Relaxed structures: Fe3Cu5

Hydrostatic pressure was applied to Fe3Cu5. The atoms and the lattice relaxed at each pressure.

Fe3Cu5 (P2/m), at 4 GPa, spin-polarized, relaxed in PBEsol (doubtful):
{"group": "P2/m", "cell": {"a": 5.067, "b": 3.456, "c": 5.082, "beta": 91.25}, "sites": [["Cu", "1c", 0, 0, 0.5], ["Cu", "1d", 0.5, 0, 0], ["Cu", "1g", 0.5, 0, 0.5], ["Cu", "2n", 0.254, 0.5, 0.7438], ["Fe", "1a", 0, 0, 0], ["Fe", "2n", 0.2377, 0.5, 0.24]]}

Fe3Cu5 (P2/m), at 8 GPa, spin-polarized, relaxed in PBEsol (doubtful):
{"group": "P2/m", "cell": {"a": 5.03, "b": 3.436, "c": 5.045, "beta": 91.34}, "sites": [["Cu", "1c", 0, 0, 0.5], ["Cu", "1d", 0.5, 0, 0], ["Cu", "1g", 0.5, 0, 0.5], ["Cu", "2n", 0.2541, 0.5, 0.7438], ["Fe", "1a", 0, 0, 0], ["Fe", "2n", 0.238, 0.5, 0.24]]}

Fe3Cu5 (P2/m), at 16 GPa, spin-polarized, relaxed in PBEsol (doubtful):
{"group": "P2/m", "cell": {"a": 4.966, "b": 3.4, "c": 4.982, "beta": 91.61}, "sites": [["Cu", "1c", 0, 0, 0.5], ["Cu", "1d", 0.5, 0, 0], ["Cu", "1g", 0.5, 0, 0.5], ["Cu", "2n", 0.2544, 0.5, 0.7435], ["Fe", "1a", 0, 0, 0], ["Fe", "2n", 0.2383, 0.5, 0.2397]]}
